HfRuRhIn (F-43m)

The starting structure is a calculated one from the Open Quantum Materials Database.

r2SCAN: meta-GGA DFT (our DFT code), gave the structure
PBEsol: plane-wave DFT (our DFT code), relaxed for itself

Computing times, on virtual CPUs of a shared AMD EPYC server
Method | k-points | One run
r2SCAN (our DFT code) | 11×11×11 | 40 s on 1 CPU
PBEsol (our DFT code) | 11×11×11 | 23 s on 1 CPU
rSCAN (GPAW) | 11×11×11 | not given
HISS (our DFT code) | 9×9×9 | 38 s on 6 CPUs
HSE06 (our DFT code) | 9×9×9 | 38 s on 6 CPUs
PBEsol+DMFT (w2dynamics) | 16×16×16 | not given
One run is the wall time to compute the 4-atom cell from scratch, at fixed geometry with those k-points, plus any analysis of its bands, orbitals and charges, which differs between methods. DMFT's k-points and times are for primitive cells, which can have fewer atoms, and one run covers its bands and all the iterations of its loop.

The plasma energy is the unscreened one, from the bands' slopes on the Fermi surface, which was sampled on a fine grid of its own, and not on the k-mesh. It is not the plasmon's energy, which is shifted by transitions between bands. Among metals that have been measured, Drude fits to optical data mostly come within 10% of such values for simple and noble metals. They are up to about 40% lower for transition metals and their compounds, and lower still for strongly correlated ones. Spin-orbit coupling can matter with Hf: in tests on metals with 5d elements, it lowered the plasma energy by 5% typically and 17% at most. The resistivity is only the part that phonons cause in a perfect, ordered crystal, by the Boltzmann equation with harmonic phonons and no thermal expansion. ABINIT's is scaled to our DFT code's PBEsol plasma energy. In tests, half of 74 compounds measured 1.1 to 2 times r2SCAN's value, or 1.2 to 2.1 times PBEsol's, in part from their defects. A quarter measured more, carbides often several times as much, and a few about a third less than was computed. Spin-orbit coupling is left out, and can matter with Hf: in tests with Ta, W, Re, Ir and Pt, leaving it out put the resistivity 4 to 36% low.

The crystal is cubic (F-43m). Its primitive cell in POSCAR format:
HfRuRhIn
1.0
0 3.2084 3.2084
3.2084 0 3.2084
3.2084 3.2084 0
Ru Rh In Hf
1 1 1 1
Direct
0.75 0.75 0.75
0.25 0.25 0.25
0.5 0.5 0.5
0 0 0

At 0 K, r2SCAN finds no imaginary vibration in a supercell of 256 atoms.

Formation energy (eV/atom): r2SCAN gives −0.746, PBEsol gives −0.648
Volume per atom (Å³): r2SCAN gives 16.51, PBEsol gives 16.25
Resistivity from phonons at 300 K (mean over directions), in μΩ cm: PBEsol gives 9.8
Drude plasma energy (mean over directions), in eV: r2SCAN gives 2.15, PBEsol gives 2.31

It has no band gap in r2SCAN, and the states at the Fermi level are mainly Ru d and Rh d. It has none in HISS or HSE06 either. Dynamical mean-field theory (PBEsol+DMFT in w2dynamics; U = 4.5 eV and J = 0.67 eV on Rh d; U = 4.7 eV and J = 0.62 eV on Ru d) describes the paramagnet at 600 K. Such results depend on U and J. The paramagnet is a Fermi liquid. It has a mass enhancement of 1.1 and no large unscreened d moment.